Relaxed structures: Y2ScNi9

Hydrostatic pressure was applied to Y2ScNi9. The atoms and the lattice relaxed at each pressure.

Y2ScNi9 (R-3m), spin-polarized, relaxed in PBEsol (VASP):
{"group": "R-3m", "cell": {"a": 4.827, "c": 24.033}, "sites": [["Ni", "3b", 0, 0, 0.5], ["Ni", "6c", 0, 0, 0.3331], ["Ni", "18h", 0.0004, 0.5002, 0.919], ["Sc", "3a", 0, 0, 0], ["Y", "6c", 0, 0, 0.1375]]}

Y2ScNi9 (R-3m), at 1.5 GPa, spin-polarized, relaxed in PBEsol (VASP):
{"group": "R-3m", "cell": {"a": 4.812, "c": 23.955}, "sites": [["Ni", "3b", 0, 0, 0.5], ["Ni", "6c", 0, 0, 0.3331], ["Ni", "18h", 0.0005, 0.5002, 0.9189], ["Sc", "3a", 0, 0, 0], ["Y", "6c", 0, 0, 0.1376]]}

Y2ScNi9 (R-3m), at 3 GPa, spin-polarized, relaxed in PBEsol (VASP):
{"group": "R-3m", "cell": {"a": 4.797, "c": 23.882}, "sites": [["Ni", "3b", 0, 0, 0.5], ["Ni", "6c", 0, 0, 0.3331], ["Ni", "18h", 0.0005, 0.5003, 0.9189], ["Sc", "3a", 0, 0, 0], ["Y", "6c", 0, 0, 0.1377]]}

Y2ScNi9 (R-3m), at 4.5 GPa, spin-polarized, relaxed in PBEsol (VASP):
{"group": "R-3m", "cell": {"a": 4.783, "c": 23.812}, "sites": [["Ni", "3b", 0, 0, 0.5], ["Ni", "6c", 0, 0, 0.3332], ["Ni", "18h", 0.0006, 0.5003, 0.9188], ["Sc", "3a", 0, 0, 0], ["Y", "6c", 0, 0, 0.1378]]}

Y2ScNi9 (R-3m), at 6 GPa, spin-polarized, relaxed in PBEsol (VASP):
{"group": "R-3m", "cell": {"a": 4.77, "c": 23.744}, "sites": [["Ni", "3b", 0, 0, 0.5], ["Ni", "6c", 0, 0, 0.3332], ["Ni", "18h", 0.0006, 0.5003, 0.9188], ["Sc", "3a", 0, 0, 0], ["Y", "6c", 0, 0, 0.1379]]}
